Trigonal Cd2TeCl2 from first principles

This crystal was modelled from Ca2TeCl2 (P-3m1) by replacing Ca by Cd.

r2SCAN+D3(BJ): meta-GGA DFT (VASP), gave the structure
HSE06+D3(BJ): hybrid DFT (VASP), relaxed for itself
rev-vdW-DF2: plane-wave DFT (VASP), relaxed for itself
PBEsol+D3(BJ): plane-wave DFT (GPAW), at the r2SCAN+D3(BJ) geometry

Computing times, on virtual CPUs of a shared Intel Xeon server
Method | k-points | One run
r2SCAN+D3(BJ) (VASP) | 10×10×5 | not given
rev-vdW-DF2 (VASP) | 10×10×5 | not given
PBEsol+D3(BJ) (GPAW) | 10×10×5 | 1.8 min on 2 CPUs
r2SCAN+rVV10 (VASP) | 10×10×5 | not given
HSE06+D3(BJ) (VASP) | 4×4×2 | not given
One run is the wall time to compute the 5-atom cell from scratch, at fixed geometry with those k-points, plus any analysis of its bands, orbitals and charges, which differs between methods. Semilocal runs correct the energies, forces and stresses of HSE06+D3(BJ) (VASP) for a coarse k-mesh, and a single run's time leaves them out.

The cell's proportions changed by 25% as it relaxed. Spin-orbit coupling is left out of the properties listed below, though the crystal holds Te. HSE06+D3(BJ) (VASP): In tests on layered crystals, this functional made a layer's own lattice about 1% too small, and put the layers about 3% too close. The HSE06+D3(BJ) k-mesh is coarse, which can put its gap about 0.05 eV off. The density of states is a broadened average over interpolated bands, and can be 20% or more from the value at the Fermi level itself.

Property | r2SCAN+D3(BJ) | HSE06+D3(BJ) | rev-vdW-DF2 | PBEsol+D3(BJ)
Band gap (eV) | 0.38 | 0.69 | 0.00 | 0.00
Formation energy (eV/atom) | −0.923 | −0.846 | −0.784 | n/a
Volume per atom (Å³) | 26.10 | 25.40 | 26.51 | n/a
Bulk modulus (GPa) | 32 | n/a | 29 | n/a
Density of states at E_F (states/eV per atom) | n/a | n/a | 0.09 | 0.08
Shear modulus (GPa) | 16 | n/a | 14 | n/a
Debye temperature from elasticity (K) | 194 | n/a | 179 | n/a

In r2SCAN+D3(BJ) the valence edge is mainly Te p; the conduction edge is mainly Cd s.

At 0 K, local-orbital LDA in the program SIESTA finds no imaginary vibration at the zone centre.

Trigonal, P-3m1 (No. 164), with a = 4.092 Å, c = 8.999 Å
Cl 2d (2/3, 1/3, 0.348)
Cd 2d (1/3, 2/3, 0.201)
Te 1a (0, 0, 0)